Crystal record: Cu2InN (Cmcm)

Cu2InN was modelled from Zn2InN (Cmcm; itself made from Ca2InN by substitution) by replacing Zn by Cu.

VASP relaxed the cell in PBE, with PBE PAW potentials (N, Cu, In_d), a 520 eV cutoff, Gaussian smearing of 0.1 eV. A copy was also relaxed with the machine-learned potential PET-MAD-S 1.6.

Computing times, on virtual CPUs of a shared server
Method | k-points | One run
PBE (VASP) | 11×10×11 | 2.8 min on 8 CPUs
PET-MAD-S 1.6 | n/a | under 1 s on 1 CPU
One run is the wall time to compute the 8-atom cell from scratch, at fixed geometry with those k-points, plus any analysis of its bands, orbitals and charges, which differs between methods.

A machine-learned potential finds that this structure, once disturbed, distorts and gains at least 102 meV per atom. The density of states is a broadened average over interpolated bands, and can be 20% or more from the value at the Fermi level itself.

The crystal is orthorhombic (Cmcm). Its primitive cell in POSCAR format:
Cu2InN
1.0
3.6843 0 0
0 0 3.655
1.8422 -10.4881 0
N Cu In
2 4 2
Direct
0.8236 0.25 0.3529
0.1764 0.75 0.6471
0.2037 0.25 0.5925
0.7963 0.75 0.4075
0.3319 0.25 0.3362
0.6681 0.75 0.6638
0.0723 0.25 0.8555
0.9277 0.75 0.1445

Property | PBE | PET-MAD-S 1.6
Formation energy (eV/atom) | 0.401 | 0.378
Volume per atom (Å³) | 17.65 | 16.66
Density of states at E_F (states/eV per atom) | 0.27 | n/a

It has no band gap in PBE, and the states at the Fermi level are mainly Cu d and N p. Local-orbital revPBE in the program SIESTA has no result, as it relaxes the crystal to another structure.

At 0 K, PET-MAD-S 1.6 finds it unstable, with imaginary vibration at the zone centre (down to 64i cm⁻¹). In PBE it is unstable against its elements.